Orthorhombic Sm3Co6Sn5 from first principles

The starting structure is Materials Project mp-22002.

Method
VASP relaxed the atoms and the lattice in PBE, with PBE PAW potentials (Co, Sn_d, Sm_3), a 520 eV cutoff, Gaussian smearing of 0.1 eV and 7×7×7 k-points along the computed cell's own vectors. The spins are collinear and spin–orbit coupling is left out, so no moment has an orbital part. An atom's moment is the part within a sphere round it, so the atoms' moments needn't add up to the cell's. In a test, such moments on V to Ni lay typically 0.2 to 0.4 μB from measured ordered moments. In a test, a search of spin orders like the one below ended with antiparallel spins for three in four known antiferromagnets, and with parallel ones for seven in eight ferromagnets.

Computing times, on virtual CPUs of a shared Intel Xeon server
Method | k-points | Work | Runs | Total CPU time
PBE (VASP) | 7×7×7 | 1 cell of 14 atoms, relaxed | 8 | 18 h
A total includes any relaxation, mostly from another method's geometry, and further runs for band edges, spin states, other properties or references, whose cells and meshes can differ.

The 4f electrons of Sm are frozen in the core, as in Sm³⁺, so no computed moment includes theirs. By Hund's rules the free ion has 0.71 μB, from spin and orbit together, and a crystal's field can lower that. The PBE formation energy is against the pure elements, each relaxed by the same method, and has no fitted corrections. In a test on known compounds, such values lay typically 0.05 eV per atom from measured enthalpies, and over 0.18 in one case of ten. It doesn't show whether the crystal is stable against other compounds.

Results
Property | Method and value
Net spin moment of the 14-atom cell, without the 4f electrons of Sm | PBE gives 0.00 μB
Formation energy | PBE gives −0.341 eV/atom
Volume | PBE gives 18.96 Å³ per atom

In PBE the state given has antiparallel spins that cancel, and no gap or one of under 0.1 eV. Its spins started with sizes of 2.5 μB on Co. The crystal was first relaxed from a start with parallel spins, and two other patterns of signs were then tried at that geometry. The lower lay 16 meV per atom of Co below the first state, so it was relaxed in its turn and is the one given. The first had parallel spins, with a net moment of 4.46 μB for this cell. An order that wasn't tried may lie lower. The relaxation kept the symmetry of the atoms and their starting spins. Any distortions of under 0.02 Å were then averaged out.

Structure
The crystal is orthorhombic (Immm). Its 14-atom cell in extended XYZ format, in Å:
14
Lattice="4.3175 0 0 -2.1588 4.9222 6.2465 2.1588 -4.9222 6.2465" pbc="T T T"
Co 2.159 -2.215 7.573
Co 2.159 2.215 4.92
Co 2.159 2.215 7.573
Co 0 1.99 6.247
Co 4.318 -1.99 6.247
Co 2.159 -2.215 4.92
Sn 2.159 1.577 10.276
Sn 2.159 1.577 2.217
Sn 2.159 -1.577 10.276
Sn 2.159 0 6.247
Sn 2.159 -1.577 2.217
Sm 0 0 3.955
Sm 0 0 8.538
Sm 0 0 0

Spin moments in μB, without the 4f electrons of Sm, in the same order of atoms:
PBE: −0.68 0.68 0.68 1.41 −1.41 −0.68 0.01 0.01 −0.01 0.00 −0.01 0.00 0.00 0.00